Orthorhombic ZrTaSi2 from first principles

This crystal was derived from ZrTiSi2 (Pmm2; itself made from TiSi by substitution) by replacing Ti by Ta.

We optimised the atoms and lattice with plane-wave PBE in Quantum ESPRESSO, keeping the symmetry. We then ran r2SCAN+rVV10 (VASP) on the result. For comparison we relaxed it with the machine-learned potential PET-OMAD-S.

Computing times, on virtual CPUs of a shared server
Method | k-points | One run
PBE (Quantum ESPRESSO) | 10×10×9 | 2.4 min on 2 CPUs
r2SCAN+rVV10 (VASP) | 10×10×9 | not given
PET-OMAD-S | n/a | under 1 s on 1 CPU
One run is the wall time to compute the 4-atom cell from scratch, at fixed geometry with those k-points, plus any analysis of its bands, orbitals and charges, which differs between methods.

A machine-learned potential finds that this structure, once disturbed, distorts and gains at least 27 meV per atom. The density of states is a broadened average over interpolated bands, and can be 20% or more from the value at the Fermi level itself. The Fermi velocity is from interpolated bands, which at times puts it 10 to 20% too low.

The crystal is orthorhombic (Pmm2). Its primitive cell in extended XYZ format, in Å:
4
Lattice="3.7276 0 0 0 3.8189 0 0 0 4.7715" pbc="T T T"
Si 0 1.909 2.627
Si 1.864 1.909 0.361
Ta 1.864 0 2.572
Zr 0 0 0.18

Formation energy (eV/atom): PBE gives −0.358, PET-OMAD-S gives −0.454
Volume per atom (Å³): PBE gives 16.98, PET-OMAD-S gives 16.82
Bulk modulus (GPa): PET-OMAD-S gives 142
Density of states at E_F (states/eV per atom): PBE gives 0.53, r2SCAN+rVV10 gives 0.49
Mean Fermi velocity (10⁵ m/s): PBE gives 5.6, r2SCAN+rVV10 gives 6.1

It has no band gap in PBE, and the states at the Fermi level are mainly Ta d and Zr d.

At 0 K, PET-OMAD-S finds it unstable, with imaginary vibration in a supercell of 32 atoms (down to 89i cm⁻¹).